Relaxed structures: NaLiTa2O6

One point defect at a time was put into NaLiTa2O6: Li vacancy; Li-on-Na antisite; Ta vacancy (site 1 of 2). The perfect cell has 40 atoms. Its lattice was held, and the atoms relaxed.

A neutral Li vacancy in NaLiTa2O6 (R3), 40-atom cell, spin-polarized, relaxed in PBEsol (VASP):
{"group": "R3", "cell": {"a": 10.69, "c": 13.737}, "sites": [["Li", "9b", 0.0019, 0.4993, 0.2816], ["Na", "3a", 0, 0, 0.7539], ["Na", "9b", 0.1661, 0.3336, 0.0895], ["O", "9b", 0.0051, 0.289, 0.7334], ["O", "9b", 0.0051, 0.2132, 0.2342], ["O", "9b", 0.0056, 0.7912, 0.7339], ["O", "9b", 0.0295, 0.1631, 0.9031], ["O", "9b", 0.0319, 0.6667, 0.9045], ["O", "9b", 0.0474, 0.8805, 0.4063], ["O", "9b", 0.1664, 0.033, 0.572], ["O", "9b", 0.1719, 0.1234, 0.068], ["Ta", "3a", 0, 0, 0.496], ["Ta", "3a", 0, 0, 0.994], ["Ta", "9b", 0.0013, 0.5003, 0.4967], ["Ta", "9b", 0.0021, 0.5014, 0.9927]]}

A neutral Li-on-Na antisite in NaLiTa2O6 (R3), 40-atom cell, relaxed in PBEsol (VASP):
{"group": "R3", "cell": {"a": 10.69, "c": 13.737}, "sites": [["Li", "3a", 0, 0, 0.2827], ["Li", "3a", 0, 0, 0.7795], ["Li", "9b", 0, 0.4983, 0.2815], ["Na", "9b", 0.1665, 0.3356, 0.0914], ["O", "9b", 0.0006, 0.2019, 0.2359], ["O", "9b", 0.0015, 0.6963, 0.2371], ["O", "9b", 0.0022, 0.8015, 0.7357], ["O", "9b", 0.0079, 0.293, 0.7321], ["O", "9b", 0.0277, 0.1614, 0.9022], ["O", "9b", 0.0443, 0.8807, 0.3986], ["O", "9b", 0.1696, 0.0324, 0.566], ["O", "9b", 0.1729, 0.1278, 0.0678], ["Ta", "3a", 0, 0, 0.4956], ["Ta", "3a", 0, 0, 0.9966], ["Ta", "9b", 0.0026, 0.5018, 0.4977], ["Ta", "9b", 0.1683, 0.3377, 0.3275]]}

A neutral Ta vacancy (site 1 of 2) in NaLiTa2O6 (R3), 40-atom cell, spin-polarized, relaxed in PBEsol (VASP):
{"group": "R3", "cell": {"a": 10.69, "c": 13.737}, "sites": [["Li", "3a", 0, 0, 0.2279], ["Li", "9b", 0.0125, 0.498, 0.2784], ["Na", "3a", 0, 0, 0.7893], ["Na", "9b", 0.0052, 0.5103, 0.7516], ["O", "9b", 0.009, 0.2996, 0.7285], ["O", "9b", 0.0109, 0.1999, 0.2335], ["O", "9b", 0.0112, 0.1738, 0.9033], ["O", "9b", 0.0159, 0.7851, 0.734], ["O", "9b", 0.0431, 0.674, 0.9057], ["O", "9b", 0.0479, 0.8807, 0.4079], ["O", "9b", 0.0953, 0.0757, 0.0772], ["O", "9b", 0.1695, 0.0389, 0.5732], ["Ta", "3a", 0, 0, 0.4964], ["Ta", "9b", 0.0012, 0.5066, 0.9927], ["Ta", "9b", 0.0109, 0.4895, 0.5029]]}
